Relaxed structures: Bi2FeAlO6

Biaxial strain was applied to Bi2FeAlO6 in the (001) plane. Positive strain is tensile. Indices refer to the conventional cell of the ordered crystal (Pmm2). On the tetragonal axes of the simpler crystal in which Al and Fe aren't told apart, (001) is of the type {001}. The atoms and the rest of the lattice relaxed, so that the only stress is the imposed one.

Bi2FeAlO6 (Pmm2), -1% biaxial strain in the (001) plane, spin-polarized, not the ground state, relaxed in rev-vdW-DF2 (VASP):
{"group": "Pmm2", "cell": {"a": 3.651, "b": 7.291, "c": 4.762}, "sites": [["Al", "1a", 0, 0, 0.5285], ["Bi", "2h", 0.5, 0.2459, 0.963], ["Fe", "1b", 0, 0.5, 0.5172], ["O", "1a", 0, 0, 0.1546], ["O", "1b", 0, 0.5, 0.1356], ["O", "1c", 0.5, 0, 0.6493], ["O", "1d", 0.5, 0.5, 0.6769], ["O", "2g", 0, 0.2404, 0.664]]}

Bi2FeAlO6 (Pmm2), +1% biaxial strain in the (001) plane, spin-polarized, not the ground state, relaxed in rev-vdW-DF2 (VASP):
{"group": "Pmm2", "cell": {"a": 3.724, "b": 7.438, "c": 4.651}, "sites": [["Al", "1a", 0, 0, 0.5327], ["Bi", "2h", 0.5, 0.2452, 0.9631], ["Fe", "1b", 0, 0.5, 0.523], ["O", "1a", 0, 0, 0.1502], ["O", "1b", 0, 0.5, 0.1334], ["O", "1c", 0.5, 0, 0.6497], ["O", "1d", 0.5, 0.5, 0.6751], ["O", "2g", 0, 0.2392, 0.6629]]}

Bi2FeAlO6 (Pmm2), +2% biaxial strain in the (001) plane, spin-polarized, not the ground state, relaxed in rev-vdW-DF2 (VASP):
{"group": "Pmm2", "cell": {"a": 3.761, "b": 7.512, "c": 4.59}, "sites": [["Al", "1a", 0, 0, 0.5353], ["Bi", "2h", 0.5, 0.2449, 0.9633], ["Fe", "1b", 0, 0.5, 0.5262], ["O", "1a", 0, 0, 0.1478], ["O", "1b", 0, 0.5, 0.1319], ["O", "1c", 0.5, 0, 0.6498], ["O", "1d", 0.5, 0.5, 0.6741], ["O", "2g", 0, 0.2386, 0.6622]]}

Bi2FeAlO6 (Pmm2), +2% biaxial strain in the (001) plane, other dimensions held, spin-polarized, not the ground state, relaxed in rev-vdW-DF2 (VASP):
{"group": "Pmm2", "cell": {"a": 3.761, "b": 7.512, "c": 4.707}, "sites": [["Al", "1a", 0, 0, 0.5316], ["Bi", "2h", 0.5, 0.2447, 0.957], ["Fe", "1b", 0, 0.5, 0.5238], ["O", "1a", 0, 0, 0.1536], ["O", "1b", 0, 0.5, 0.139], ["O", "1c", 0.5, 0, 0.6508], ["O", "1d", 0.5, 0.5, 0.6756], ["O", "2g", 0, 0.2383, 0.6638]]}
